Computed properties of Pt5Zn4Ga (P4/mmm)

The starting structure is a calculated one from the Alexandria database (agm006111716).

Method
Structure relaxed by r2SCAN in our DFT code. Relaxed separately: PBEsol (our DFT code) and the machine-learned potential PET-MAD-S 1.6.

Computing times, on virtual CPUs of a shared AMD EPYC server
Method | k-points | One run
r2SCAN (our DFT code) | 11×11×2 | 59 s on 1 CPU
r2SCAN (VASP) | 11×11×2 | not given
PBEsol (our DFT code) | 11×11×2 | 41 s on 1 CPU
MGGAC (VASP) | 11×11×2 | not given
r2SCAN+SOC (our DFT code) | 11×11×2 | 85 s on 2 CPUs
HSE06 (our DFT code) | 10×10×2 | 37 s on 6 CPUs
PET-MAD-S 1.6 | n/a | under 1 s on 1 CPU
One run is the wall time to compute the 10-atom cell from scratch, at fixed geometry with those k-points, plus any analysis of its bands, orbitals and charges, which differs between methods.

The density of states is a broadened average over interpolated bands, and can be 20% or more from the value at the Fermi level itself.

Properties
Property | r2SCAN | PBEsol | PET-MAD-S 1.6
Formation energy (eV/atom) | −0.617 | −0.567 | −0.637
Volume per atom (Å³) | 14.26 | 14.08 | 14.31
Bulk modulus (GPa) | n/a | 203 | 177
Density of states at E_F (states/eV per atom) | 0.22 | 0.23 | n/a
Shear modulus (GPa) | n/a | 69 | 58
Debye temperature from elasticity (K) | n/a | 292 | 269
Highest phonon at Γ (cm⁻¹) | n/a | 228 | 220

It has no band gap in r2SCAN. It has none in HSE06 either.

Stability
At 0 K, PBEsol finds no imaginary vibration at the zone centre.

Structure
The crystal is tetragonal, P4/mmm (No. 123), with a = 2.852 Å, c = 17.539 Å. Its sites are Zn 2h (1/2, 1/2, 0.0989), 2h (1/2, 1/2, 0.2966); Ga 1d (1/2, 1/2, 1/2); Pt 1a (0, 0, 0), 2g (0, 0, 0.1985), 2g (0, 0, 0.4017).